Crystal record: Hf3Ti5N8 (P4/mmm)

This crystal was modelled from Hf3Ti5N8 (Pmmm; itself made from TiN by substitution) by rearranging the Ti and Hf atoms into a pattern of space group P4/mmm.

Method
Structure relaxed by PBE in the program VASP. Relaxed separately: the machine-learned potential SevenNet-l3i5.

Computing times, on virtual CPUs of a shared server
Method | k-points | One run
PBE (VASP) | 7×7×4 | 2.4 min on 6 CPUs
SevenNet-l3i5 | n/a | 1.7 s on 1 CPU
One run is the wall time to compute the 16-atom cell from scratch, at fixed geometry with those k-points, plus any analysis of its bands, orbitals and charges, which differs between methods.

The density of states is a broadened average over interpolated bands, and can be 20% or more from the value at the Fermi level itself. The k-mesh alone can make changes of about 3% in the density of states, so its trend here is hardly resolved.

Structure
data_Hf3Ti5N8
_symmetry_space_group_name_H-M 'P4/mmm'
_symmetry_Int_Tables_number 123
_cell_length_a 4.384
_cell_length_b 4.384
_cell_length_c 8.742
_cell_angle_alpha 90
_cell_angle_beta 90
_cell_angle_gamma 90
loop_
_atom_site_label
_atom_site_fract_x
_atom_site_fract_y
_atom_site_fract_z
N1 0 0.5 0
N2 0 0 0.2491
N3 0 0.5 0.5
N4 0.5 0.5 0.2464
Ti1 0 0.5 0.2431
Ti2 0.5 0.5 0
Hf1 0.5 0.5 0.5
Hf2 0 0 0.5
Hf3 0 0 0

Stability
At 0 K, SevenNet-l3i5 finds no imaginary vibration in a supercell of 64 atoms. In PBE another ordering, of space group P4mm, lies 6 meV/atom lower.

Properties
Formation energy (eV/atom): PBE gives −1.721, SevenNet-l3i5 gives −1.753
Volume per atom (Å³): PBE gives 10.50, SevenNet-l3i5 gives 10.50
Bulk modulus (GPa): SevenNet-l3i5 gives 269
Density of states within 0.4 eV of E_F (states/eV per atom): PBE gives 0.43

It has no band gap in PBE, and the states at the Fermi level are mainly Ti d.